Relaxed structures: HfTiO4

Films of HfTiO4 with (100) faces were cut to different thicknesses. Each has the bulk's composition, and bare surfaces. Indices refer to the conventional cell of the ordered crystal (C2/m). On the tetragonal axes of the simpler crystal in which Ti and Hf aren't told apart, (100) is of the type {001}. The in-plane lattice was held at the bulk's, and all atoms relaxed.

HfTiO4 (C2/m), relaxed in PBE (VASP):
{"group": "C2/m", "cell": {"a": 10.937, "b": 3.945, "c": 7.733, "beta": 110.53}, "sites": [["Hf", "4i", 0.1231, 0, 0.9313], ["O", "4i", 0.0806, 0, 0.653], ["O", "4i", 0.0814, 0, 0.1758], ["O", "4i", 0.17, 0.5, 0.9617], ["O", "4i", 0.1754, 0.5, 0.4612], ["Ti", "4i", 0.1331, 0, 0.4452]]}

The (100) surface of HfTiO4 (C2/m), 5.1 Å film, relaxed in PBE (VASP):
12
Lattice="3.9454 0 0 0 7.7325 0 0 0 16.4693" pbc="T T F"
O 0 1.066 6.485
O 0 4.745 6.485
Hf 0 6.776 6.961
Ti 0 2.909 7.099
O 1.973 2.905 7.474
O 1.973 6.77 7.461
O 0 2.91 8.995
O 0 6.778 9.008
Ti 1.973 2.906 9.37
Hf 1.973 6.772 9.508
O 1.973 1.07 9.984
O 1.973 4.749 9.985

The (100) surface of HfTiO4 (C2/m), 10.2 Å film, relaxed in PBE (VASP):
24
Lattice="3.9454 0 0 0 7.7325 0 0 0 21.5905" pbc="T T F"
O 0 1.134 6.516
O 0 4.716 6.508
Hf 0 6.77 6.911
Ti 0 2.912 7.163
O 1.973 6.803 7.336
O 1.973 2.916 7.582
O 0 6.762 8.941
O 0 2.921 9.114
Ti 1.973 2.884 9.48
Hf 1.973 6.806 9.498
O 1.973 1.043 9.966
O 1.973 4.799 10.001
O 1.973 2.855 11.624
O 1.973 6.831 11.589
Ti 1.973 1.014 12.111
Hf 1.973 4.825 12.092
O 0 0.977 12.477
O 0 4.868 12.649
O 1.973 0.982 14.008
O 1.973 4.827 14.254
Ti 0 0.986 14.427
Hf 0 4.861 14.679
O 0 2.764 15.074
O 0 6.914 15.082

The (100) surface of HfTiO4 (C2/m), 15.4 Å film, relaxed in PBE (VASP):
36
Lattice="3.9454 0 0 0 7.7325 0 0 0 26.7116" pbc="T T F"
O 0 1.12 6.506
O 0 4.704 6.515
Hf 0 6.785 6.913
Ti 0 2.914 7.159
O 1.973 6.791 7.339
O 1.973 2.895 7.578
O 0 6.801 8.942
O 0 2.917 9.109
Ti 1.973 2.883 9.472
Hf 1.973 6.82 9.501
O 1.973 1.053 9.993
O 1.973 4.803 9.964
O 1.973 2.833 11.641
O 1.973 6.863 11.595
Hf 1.973 4.827 12.056
Ti 1.973 1.019 12.152
O 0 4.882 12.536
O 0 0.973 12.589
O 1.973 1.007 14.122
O 1.973 4.831 14.176
Ti 0 0.961 14.56
Hf 0 4.886 14.656
O 0 2.85 15.116
O 0 6.88 15.071
O 0 0.928 16.719
O 0 4.91 16.748
Hf 0 2.893 17.211
Ti 0 6.83 17.239
O 1.973 6.796 17.603
O 1.973 2.912 17.77
O 0 6.818 19.133
O 0 2.922 19.373
Ti 1.973 6.799 19.552
Hf 1.973 2.928 19.799
O 1.973 0.86 20.206
O 1.973 5.009 20.197
